Relaxed structures: Cd3SeTe2

One point defect at a time was put into Cd3SeTe2: Se vacancy; Cd vacancy (next to 4 Te). The perfect cell has 36 atoms. Its lattice was held, and the atoms relaxed.

Cd3SeTe2 (P63mc), relaxed in PBE (Quantum ESPRESSO):
{"group": "P6_3mc", "cell": {"a": 4.587, "c": 22.52}, "sites": [["Cd", "2b", "1/3", "2/3", 0.0065], ["Cd", "2b", "1/3", "2/3", 0.3331], ["Cd", "2b", "1/3", "2/3", 0.6601], ["Se", "2b", "1/3", "2/3", 0.5406], ["Te", "2b", "1/3", "2/3", 0.2059], ["Te", "2b", "1/3", "2/3", 0.8788]]}

A neutral Se vacancy in Cd3SeTe2 (P63mc), 36-atom cell, relaxed in PBE (Quantum ESPRESSO):
35
Lattice="0 -7.9444 0 -6.88 -3.9722 0 0 0 -22.5202" pbc="T T T"
Cd -4.531 -5.871 -22.505
Cd -1.616 -2.974 -22.505
Te -6.769 -10.529 -20.12
Te -4.468 -6.561 -19.771
Te -2.183 -2.575 -19.771
Cd -4.619 -9.287 -18.813
Cd -2.086 -5.27 -18.813
Cd -6.753 -5.13 -18.813
Te -4.566 -9.257 -15.946
Te -2.232 -5.291 -15.945
Te -6.845 -5.246 -15.945
Cd -4.558 -6.594 -14.91
Cd -2.256 -2.636 -14.91
Cd -6.849 -10.575 -14.819
Se -4.622 -6.634 -12.213
Se -2.323 -2.672 -12.213
Se -0.043 -6.645 -12.14
Cd -4.609 -9.281 -11.419
Cd -2.354 -5.308 -11.364
Cd -0.04 -1.371 -11.364
Te -4.698 -9.333 -8.549
Te -2.455 -5.341 -8.475
Te -0.119 -1.442 -8.475
Cd -0.128 -6.695 -7.56
Cd -4.707 -6.741 -7.379
Cd -2.458 -2.692 -7.379
Te -0.157 -6.711 -4.707
Te -4.743 -6.902 -4.494
Te -2.615 -2.643 -4.494
Cd -2.468 -5.36 -3.743
Cd -0.142 -1.443 -3.743
Cd -4.956 -9.482 -3.051
Se -2.172 -5.325 -1.012
Se -6.844 -5.177 -1.012
Cd -6.268 -10.239 -0.655

A neutral Cd vacancy (next to 4 Te) in Cd3SeTe2 (P63mc), 36-atom cell, spin-polarized, relaxed in PBE (Quantum ESPRESSO):
{"group": "P31m", "cell": {"a": 7.944, "c": 22.52}, "sites": [["Cd", "1a", 0, 0, 0.0082], ["Cd", "1a", 0, 0, 0.6579], ["Cd", "2b", "1/3", "2/3", 0.0093], ["Cd", "2b", "1/3", "2/3", 0.3389], ["Cd", "2b", "1/3", "2/3", 0.6558], ["Cd", "3c", 0, 0.6658, 0.8325], ["Cd", "3c", 0, 0.6682, 0.5004], ["Cd", "3c", 0, 0.681, 0.1632], ["Se", "1a", 0, 0, 0.5399], ["Se", "2b", "1/3", "2/3", 0.5373], ["Se", "3c", 0, 0.6674, 0.0427], ["Te", "1a", 0, 0, 0.2187], ["Te", "1a", 0, 0, 0.879], ["Te", "2b", "1/3", "2/3", 0.2082], ["Te", "2b", "1/3", "2/3", 0.8799], ["Te", "3c", 0, 0.6654, 0.7051], ["Te", "3c", 0, 0.6986, 0.3742]]}
